Relaxed structures: SnSi4C5

One point defect at a time was put into SnSi4C5: Sn-on-C antisite (next to 4 Si); C-on-Si antisite. The perfect cell has 40 atoms. Its lattice was held, and the atoms relaxed.

A neutral Sn-on-C antisite (next to 4 Si) in SnSi4C5 (I-4), 40-atom cell, relaxed in r2SCAN (VASP):
{"group": "I-4", "cell": {"a": 10.016, "c": 8.991}, "sites": [["C", "2b", 0, 0, 0.5], ["C", "2c", 0, 0.5, 0.25], ["C", "2d", 0, 0.5, 0.75], ["C", "8g", 0.0794, 0.6868, 0.9848], ["C", "8g", 0.0891, 0.2038, 0.7217], ["C", "8g", 0.0907, 0.6983, 0.4838], ["C", "8g", 0.0911, 0.2014, 0.2459], ["Si", "8g", 0.0425, 0.3563, 0.6172], ["Si", "8g", 0.0481, 0.8535, 0.3768], ["Si", "8g", 0.0522, 0.353, 0.1273], ["Si", "8g", 0.055, 0.8238, 0.8463], ["Sn", "2a", 0, 0, 0], ["Sn", "8g", 0.2404, 0.7552, 0.118]]}

A neutral Sn-on-C antisite (next to 4 Si) in SnSi4C5 (I-4), 40-atom cell, relaxed in PBEsol (GPAW):
{"group": "I-4", "cell": {"a": 10.025, "c": 8.998}, "sites": [["C", "2b", 0, 0, 0.5], ["C", "2c", 0, 0.5, 0.25], ["C", "2d", 0, 0.5, 0.75], ["C", "8g", 0.0791, 0.687, 0.9855], ["C", "8g", 0.0901, 0.2039, 0.7217], ["C", "8g", 0.0913, 0.6986, 0.4842], ["C", "8g", 0.0917, 0.2015, 0.2466], ["Si", "8g", 0.0423, 0.3565, 0.6171], ["Si", "8g", 0.0478, 0.8535, 0.3769], ["Si", "8g", 0.0524, 0.3528, 0.1278], ["Si", "8g", 0.0553, 0.8232, 0.8457], ["Sn", "2a", 0, 0, 0], ["Sn", "8g", 0.24, 0.7555, 0.1176]]}

A neutral C-on-Si antisite in SnSi4C5 (I-4), 40-atom cell, relaxed in r2SCAN (VASP):
40
Lattice="0 -7.0826 4.4957 -7.0826 0 4.4957 0 -7.0826 -4.4957" pbc="T T T"
C 0 -7.093 -4.487
C -2.019 -7.895 -2.37
C -0.829 -5.101 -2.083
Si -0.7 -8.463 -1.136
Sn -3.541 -7.055 -1.094
Si -2.204 -4.232 -1.071
C -1.548 -9.855 -0.158
C -1.544 -2.745 -0.133
C -0.015 -7.058 -0.019
C -4.32 -8.654 0.1
C -2.914 -5.46 0.25
Si -1.398 -13.485 1.144
Si -2.838 -9.249 1.1
Si -5.661 -7.753 1.112
C -4.236 -4.931 1.099
Si -2.867 -2.189 1.099
Si -1.411 -6.345 1.162
C -4.994 -6.156 1.987
C -1.995 -7.868 2.104
C -3.603 -3.687 2.13
C -3.544 -10.621 2.249
C -6.263 -9.061 2.408
C -0.747 -5.068 2.414
Sn -3.556 -7.055 3.337
Si -6.367 -5.674 3.32
Si -4.929 -2.878 3.339
Si -6.335 -12.789 3.406
Si -4.894 -9.941 3.426
Si -0.702 -8.465 3.354
Si -2.177 -4.268 3.356
C -5.541 -4.331 4.357
C -5.393 -11.476 4.505
C -4.333 -8.6 4.624
C -2.753 -5.547 4.631
Sn -7.074 -10.661 5.618
Si -5.714 -7.773 5.631
Si -4.24 -4.926 5.606
Sn -7.068 -3.519 5.623
C -5.082 -6.295 6.613
C -6.307 -9.087 6.865

A neutral C-on-Si antisite in SnSi4C5 (I-4), 40-atom cell, relaxed in PBEsol (GPAW):
40
Lattice="0 -7.089 4.499 -7.089 0 4.499 0 -7.089 -4.499" pbc="T T T"
C -2.028 -7.904 -2.367
C -0.832 -5.105 -2.085
Si -0.7 -8.47 -1.135
Sn -3.542 -7.058 -1.091
Si -2.209 -4.239 -1.068
C -1.547 -9.868 -0.158
C -1.542 -2.748 -0.129
C -7.088 -7.099 0.011
C -0.017 -7.061 -0.02
C -4.321 -8.661 0.092
C -2.934 -5.46 0.261
Si -1.4 -13.499 1.143
Si -2.839 -9.258 1.102
Si -5.661 -7.756 1.113
C -4.24 -4.934 1.105
Si -2.873 -2.197 1.103
Si -1.413 -6.344 1.16
C -4.985 -6.145 1.978
C -2 -7.872 2.107
C -3.617 -3.712 2.114
C -3.547 -10.63 2.251
C -6.266 -9.069 2.409
C -0.741 -5.066 2.415
Sn -3.561 -7.06 3.336
Si -6.368 -5.681 3.318
Si -4.932 -2.884 3.333
Si -6.335 -12.797 3.417
Si -4.898 -9.954 3.432
Si -0.703 -8.471 3.357
Si -2.184 -4.274 3.351
C -5.549 -4.333 4.363
C -5.385 -11.491 4.528
C -4.336 -8.601 4.624
C -2.757 -5.556 4.63
Sn -7.083 -10.675 5.62
Si -5.722 -7.778 5.633
Si -4.243 -4.93 5.612
Sn -7.072 -3.519 5.627
C -5.083 -6.302 6.623
C -6.316 -9.1 6.864
